Relaxed structures: GeSi3

One point defect at a time was put into strained GeSi3: Si vacancy (next to 1 Ge and 3 Si); Ge-on-Si antisite (next to 1 Ge and 3 Si); Ge vacancy. The perfect cell has 36 atoms. Its lattice was held, and the atoms relaxed.

GeSi3 (P3m1), under -1.5% of biaxial strain in the (0001) plane, relaxed in PBE (GPAW):
{"group": "P3m1", "cell": {"a": 3.844, "c": 6.478}, "sites": [["Ge", "1a", 0, 0, 0.4353], ["Si", "1a", 0, 0, 0.0593], ["Si", "1c", "2/3", "1/3", 0.5692], ["Si", "1c", "2/3", "1/3", 0.9362]]}

A neutral Si vacancy (next to 1 Ge and 3 Si) in GeSi3 (P3m1), under -1.5% of biaxial strain in the (0001) plane, 36-atom cell, relaxed in PBE (GPAW):
{"group": "R3m", "cell": {"a": 11.533, "c": 19.434}, "sites": [["Ge", "3a", 0, 0, 0.1456], ["Ge", "3a", 0, 0, 0.4793], ["Ge", "3a", 0, 0, 0.7901], ["Ge", "18c", 0, 0.3343, 0.146], ["Si", "3a", 0, 0, 0.0203], ["Si", "3a", 0, 0, 0.3543], ["Si", "9b", 0.2107, 0.1054, 0.6492], ["Si", "9b", 0.2123, 0.1061, 0.8531], ["Si", "9b", 0.2205, 0.1103, 0.9772], ["Si", "9b", 0.2215, 0.1108, 0.3124], ["Si", "9b", 0.2215, 0.1108, 0.5269], ["Si", "9b", 0.2222, 0.1111, 0.1904], ["Si", "18c", 0.0008, 0.3309, 0.6867]]}

A neutral Ge-on-Si antisite (next to 1 Ge and 3 Si) in GeSi3 (P3m1), under -1.5% of biaxial strain in the (0001) plane, 36-atom cell, relaxed in PBE (GPAW):
{"group": "R3m", "cell": {"a": 11.533, "c": 19.434}, "sites": [["Ge", "3a", 0, 0, 0.145], ["Ge", "3a", 0, 0, 0.4786], ["Ge", "3a", 0, 0, 0.6868], ["Ge", "3a", 0, 0, 0.8142], ["Ge", "18c", 0.0001, 0.3332, 0.8116], ["Si", "3a", 0, 0, 0.0197], ["Si", "3a", 0, 0, 0.3532], ["Si", "9b", 0.2204, 0.4408, 0.3113], ["Si", "9b", 0.2218, 0.4436, 0.5235], ["Si", "9b", 0.222, 0.4439, 0.1893], ["Si", "9b", 0.222, 0.444, 0.6456], ["Si", "9b", 0.2222, 0.1111, 0.1897], ["Si", "9b", 0.2222, 0.4444, 0.9787], ["Si", "18c", 0.0005, 0.3335, 0.0198]]}

A neutral Ge vacancy in GeSi3 (P3m1), under -1.5% of biaxial strain in the (0001) plane, 36-atom cell, relaxed in PBE (GPAW):
{"group": "R3m", "cell": {"a": 11.533, "c": 19.434}, "sites": [["Ge", "3a", 0, 0, 0.1461], ["Ge", "3a", 0, 0, 0.4788], ["Ge", "18c", 0.0098, 0.3417, 0.479], ["Si", "3a", 0, 0, 0.0217], ["Si", "3a", 0, 0, 0.3536], ["Si", "3a", 0, 0, 0.6934], ["Si", "9b", 0.1799, 0.0899, 0.8519], ["Si", "9b", 0.2186, 0.1093, 0.9755], ["Si", "9b", 0.2193, 0.1097, 0.6471], ["Si", "9b", 0.2216, 0.4431, 0.8569], ["Si", "9b", 0.2216, 0.1108, 0.5242], ["Si", "9b", 0.2221, 0.4442, 0.9794], ["Si", "18c", 0.0022, 0.3342, 0.686]]}
